Relaxed structures: Al2NP

Hydrostatic pressure was applied to Al2NP. The atoms and the lattice relaxed at each pressure.

Al2NP (P3m1), relaxed in r2SCAN (VASP):
{"group": "P3m1", "cell": {"a": 3.463, "c": 5.755}, "sites": [["Al", "1a", 0, 0, 0.4541], ["Al", "1b", "1/3", "2/3", 0.04], ["N", "1a", 0, 0, 0.1252], ["P", "1b", "1/3", "2/3", 0.6307]]}

Al2NP (P3m1), relaxed in vdW-DF3-opt1 (Quantum ESPRESSO):
{"group": "P3m1", "cell": {"a": 3.478, "c": 5.792}, "sites": [["Al", "1a", 0, 0, 0.4539], ["Al", "1b", "1/3", "2/3", 0.0402], ["N", "1a", 0, 0, 0.1246], ["P", "1b", "1/3", "2/3", 0.6314]]}

Al2NP (P3m1), relaxed in r2SCAN+D3(BJ) (GPAW):
{"group": "P3m1", "cell": {"a": 3.454, "c": 5.748}, "sites": [["Al", "1a", 0, 0, 0.4539], ["Al", "1b", "1/3", "2/3", 0.0399], ["N", "1a", 0, 0, 0.1247], ["P", "1b", "1/3", "2/3", 0.6314]]}

Al2NP (P3m1), relaxed in HSE06 (VASP):
{"group": "P3m1", "cell": {"a": 3.46, "c": 5.747}, "sites": [["Al", "1a", 0, 0, 0.4543], ["Al", "1b", "1/3", "2/3", 0.0399], ["N", "1a", 0, 0, 0.1251], ["P", "1b", "1/3", "2/3", 0.6307]]}

Al2NP (P3m1), relaxed in r2SCANh (VASP):
{"group": "P3m1", "cell": {"a": 3.457, "c": 5.741}, "sites": [["Al", "1a", 0, 0, 0.4544], ["Al", "1b", "1/3", "2/3", 0.0397], ["N", "1a", 0, 0, 0.1253], ["P", "1b", "1/3", "2/3", 0.6306]]}

Al2NP (P3m1), relaxed in vdW-DF2 (SIESTA):
{"group": "P3m1", "cell": {"a": 3.569, "c": 5.904}, "sites": [["Al", "1a", 0, 0, 0.458], ["Al", "1b", "1/3", "2/3", 0.0351], ["N", "1a", 0, 0, 0.1285], ["P", "1b", "1/3", "2/3", 0.6284]]}

Al2NP (P3m1), at 2.5 GPa, relaxed in r2SCAN (VASP):
{"group": "P3m1", "cell": {"a": 3.438, "c": 5.725}, "sites": [["Al", "1a", 0, 0, 0.4536], ["Al", "1b", "1/3", "2/3", 0.0404], ["N", "1a", 0, 0, 0.1244], ["P", "1b", "1/3", "2/3", 0.6316]]}

Al2NP (P3m1), at 2.5 GPa, relaxed in PBEsol (VASP):
{"group": "P3m1", "cell": {"a": 3.434, "c": 5.733}, "sites": [["Al", "1a", 0, 0, 0.4526], ["Al", "1b", "1/3", "2/3", 0.0416], ["N", "1a", 0, 0, 0.1228], ["P", "1b", "1/3", "2/3", 0.633]]}

Al2NP (P3m1), at 2.5 GPa, relaxed in LDA (GPAW):
{"group": "P3m1", "cell": {"a": 3.41, "c": 5.703}, "sites": [["Al", "1a", 0, 0, 0.4527], ["Al", "1b", "1/3", "2/3", 0.0412], ["N", "1a", 0, 0, 0.1229], ["P", "1b", "1/3", "2/3", 0.6332]]}

Al2NP (P3m1), at 2.5 GPa, relaxed in vdW-DF3-opt1 (Quantum ESPRESSO):
{"group": "P3m1", "cell": {"a": 3.451, "c": 5.759}, "sites": [["Al", "1a", 0, 0, 0.4534], ["Al", "1b", "1/3", "2/3", 0.0405], ["N", "1a", 0, 0, 0.1238], ["P", "1b", "1/3", "2/3", 0.6323]]}

Al2NP (P3m1), at 2.5 GPa, relaxed in r2SCAN+D3(BJ) (GPAW):
{"group": "P3m1", "cell": {"a": 3.429, "c": 5.719}, "sites": [["Al", "1a", 0, 0, 0.4535], ["Al", "1b", "1/3", "2/3", 0.0402], ["N", "1a", 0, 0, 0.124], ["P", "1b", "1/3", "2/3", 0.6323]]}

Al2NP (P3m1), at 2.5 GPa, relaxed in HSE06 (VASP):
{"group": "P3m1", "cell": {"a": 3.435, "c": 5.717}, "sites": [["Al", "1a", 0, 0, 0.4538], ["Al", "1b", "1/3", "2/3", 0.0403], ["N", "1a", 0, 0, 0.1243], ["P", "1b", "1/3", "2/3", 0.6316]]}

Al2NP (P3m1), at 2.5 GPa, relaxed in r2SCANh (VASP):
{"group": "P3m1", "cell": {"a": 3.433, "c": 5.712}, "sites": [["Al", "1a", 0, 0, 0.4539], ["Al", "1b", "1/3", "2/3", 0.04], ["N", "1a", 0, 0, 0.1245], ["P", "1b", "1/3", "2/3", 0.6315]]}

Al2NP (P3m1), at 2.5 GPa, relaxed in vdW-DF2 (SIESTA):
{"group": "P3m1", "cell": {"a": 3.536, "c": 5.864}, "sites": [["Al", "1a", 0, 0, 0.4574], ["Al", "1b", "1/3", "2/3", 0.0356], ["N", "1a", 0, 0, 0.1276], ["P", "1b", "1/3", "2/3", 0.6294]]}

Al2NP (P3m1), at 5 GPa, relaxed in r2SCAN (VASP):
{"group": "P3m1", "cell": {"a": 3.415, "c": 5.697}, "sites": [["Al", "1a", 0, 0, 0.4532], ["Al", "1b", "1/3", "2/3", 0.0407], ["N", "1a", 0, 0, 0.1237], ["P", "1b", "1/3", "2/3", 0.6325]]}

Al2NP (P3m1), at 5 GPa, relaxed in PBEsol (VASP):
{"group": "P3m1", "cell": {"a": 3.41, "c": 5.704}, "sites": [["Al", "1a", 0, 0, 0.4522], ["Al", "1b", "1/3", "2/3", 0.0418], ["N", "1a", 0, 0, 0.1221], ["P", "1b", "1/3", "2/3", 0.6339]]}

Al2NP (P3m1), at 5 GPa, relaxed in vdW-DF3-opt1 (Quantum ESPRESSO):
{"group": "P3m1", "cell": {"a": 3.427, "c": 5.729}, "sites": [["Al", "1a", 0, 0, 0.4529], ["Al", "1b", "1/3", "2/3", 0.0408], ["N", "1a", 0, 0, 0.123], ["P", "1b", "1/3", "2/3", 0.6332]]}

Al2NP (P3m1), at 5 GPa, relaxed in r2SCAN+D3(BJ) (GPAW):
{"group": "P3m1", "cell": {"a": 3.407, "c": 5.691}, "sites": [["Al", "1a", 0, 0, 0.4531], ["Al", "1b", "1/3", "2/3", 0.0405], ["N", "1a", 0, 0, 0.1234], ["P", "1b", "1/3", "2/3", 0.6331]]}

Al2NP (P3m1), at 5 GPa, relaxed in HSE06 (VASP):
{"group": "P3m1", "cell": {"a": 3.412, "c": 5.691}, "sites": [["Al", "1a", 0, 0, 0.4534], ["Al", "1b", "1/3", "2/3", 0.0405], ["N", "1a", 0, 0, 0.1236], ["P", "1b", "1/3", "2/3", 0.6324]]}

Al2NP (P3m1), at 5 GPa, relaxed in r2SCANh (VASP):
{"group": "P3m1", "cell": {"a": 3.411, "c": 5.685}, "sites": [["Al", "1a", 0, 0, 0.4535], ["Al", "1b", "1/3", "2/3", 0.0404], ["N", "1a", 0, 0, 0.1239], ["P", "1b", "1/3", "2/3", 0.6323]]}

Al2NP (P3m1), at 5 GPa, relaxed in vdW-DF2 (SIESTA):
{"group": "P3m1", "cell": {"a": 3.506, "c": 5.828}, "sites": [["Al", "1a", 0, 0, 0.4568], ["Al", "1b", "1/3", "2/3", 0.036], ["N", "1a", 0, 0, 0.1267], ["P", "1b", "1/3", "2/3", 0.6304]]}

Al2NP (P3m1), at 7.5 GPa, relaxed in r2SCAN (VASP):
{"group": "P3m1", "cell": {"a": 3.394, "c": 5.671}, "sites": [["Al", "1a", 0, 0, 0.4528], ["Al", "1b", "1/3", "2/3", 0.041], ["N", "1a", 0, 0, 0.123], ["P", "1b", "1/3", "2/3", 0.6332]]}

Al2NP (P3m1), at 7.5 GPa, relaxed in PBEsol (VASP):
{"group": "P3m1", "cell": {"a": 3.388, "c": 5.676}, "sites": [["Al", "1a", 0, 0, 0.4518], ["Al", "1b", "1/3", "2/3", 0.0421], ["N", "1a", 0, 0, 0.1214], ["P", "1b", "1/3", "2/3", 0.6347]]}

Al2NP (P3m1), at 7.5 GPa, relaxed in LDA (GPAW):
{"group": "P3m1", "cell": {"a": 3.366, "c": 5.651}, "sites": [["Al", "1a", 0, 0, 0.4518], ["Al", "1b", "1/3", "2/3", 0.0418], ["N", "1a", 0, 0, 0.1216], ["P", "1b", "1/3", "2/3", 0.6349]]}

Al2NP (P3m1), at 7.5 GPa, relaxed in vdW-DF3-opt1 (Quantum ESPRESSO):
{"group": "P3m1", "cell": {"a": 3.404, "c": 5.702}, "sites": [["Al", "1a", 0, 0, 0.4525], ["Al", "1b", "1/3", "2/3", 0.0411], ["N", "1a", 0, 0, 0.1224], ["P", "1b", "1/3", "2/3", 0.6341]]}

Al2NP (P3m1), at 7.5 GPa, relaxed in r2SCAN+D3(BJ) (GPAW):
{"group": "P3m1", "cell": {"a": 3.386, "c": 5.666}, "sites": [["Al", "1a", 0, 0, 0.4526], ["Al", "1b", "1/3", "2/3", 0.0408], ["N", "1a", 0, 0, 0.1228], ["P", "1b", "1/3", "2/3", 0.6338]]}

Al2NP (P3m1), at 7.5 GPa, relaxed in HSE06 (VASP):
{"group": "P3m1", "cell": {"a": 3.391, "c": 5.665}, "sites": [["Al", "1a", 0, 0, 0.453], ["Al", "1b", "1/3", "2/3", 0.0408], ["N", "1a", 0, 0, 0.123], ["P", "1b", "1/3", "2/3", 0.6332]]}

Al2NP (P3m1), at 7.5 GPa, relaxed in r2SCANh (VASP):
{"group": "P3m1", "cell": {"a": 3.39, "c": 5.66}, "sites": [["Al", "1a", 0, 0, 0.453], ["Al", "1b", "1/3", "2/3", 0.0406], ["N", "1a", 0, 0, 0.1233], ["P", "1b", "1/3", "2/3", 0.633]]}

Al2NP (P3m1), at 7.5 GPa, relaxed in vdW-DF2 (SIESTA):
{"group": "P3m1", "cell": {"a": 3.479, "c": 5.794}, "sites": [["Al", "1a", 0, 0, 0.4563], ["Al", "1b", "1/3", "2/3", 0.0365], ["N", "1a", 0, 0, 0.126], ["P", "1b", "1/3", "2/3", 0.6312]]}
